Computed properties of CsKSe (F-43m)

The starting structure is that of K2Te (Fm-3m), with Te replaced by Se and half of the K replaced by Cs in one ordered arrangement.

Method
PBEsol: plane-wave DFT (GPAW), gave the structure
HSEsol: hybrid DFT (VASP), at the PBEsol geometry
SevenNet-0: machine-learned potential, relaxed for itself
revTPSS: meta-GGA DFT (VASP), at the PBEsol geometry

Computing times, on virtual CPUs of a shared server
Method | k-points | One run
PBEsol (GPAW) | 6×6×6 | 36 s on 1 CPU
revTPSS (VASP) | 6×6×6 | not given
HSEsol (VASP) | 3×3×3 | not given
SevenNet-0 | n/a | under 1 s on 1 CPU
One run is the wall time to compute the 3-atom cell from scratch, at fixed geometry with those k-points, plus any analysis of its bands, orbitals and charges, which differs between methods.

The HSEsol k-mesh misses a band edge, which was reached by a step of 0.12 eV along the PBEsol bands.

Properties
Property | Method and value
Band gap (eV) | PBEsol gives 1.85, HSEsol gives 2.69, revTPSS gives 2.28
Formation energy (eV/atom) | PBEsol gives −1.059, SevenNet-0 gives −1.067
Volume per atom (Å³) | PBEsol gives 42.75, SevenNet-0 gives 45.75
Bulk modulus (GPa) | PBEsol gives 15, SevenNet-0 gives 14
Harmonic-mean electron mass (m_e) | PBEsol gives 0.325, revTPSS gives 0.346
Shear modulus (GPa) | PBEsol gives 5, SevenNet-0 gives 4
Debye temperature from elasticity (K) | PBEsol gives 121, SevenNet-0 gives 108
Highest TO phonon at Γ (cm⁻¹) | PBEsol gives 101, SevenNet-0 gives 79

In PBEsol the gap is indirect; the valence edge is mainly Se p; the conduction edge is mainly Se s, Cs s and K s.

Stability
At 0 K, PBEsol finds no imaginary vibration at the zone centre.

Structure
The crystal is cubic (F-43m). Its primitive cell in extended XYZ format, in Å:
3
Lattice="0 4.0027 4.0027 4.0027 0 4.0027 4.0027 4.0027 0" pbc="T T T"
K 2.001 2.001 2.001
Se 0 0 0
Cs 6.004 6.004 6.004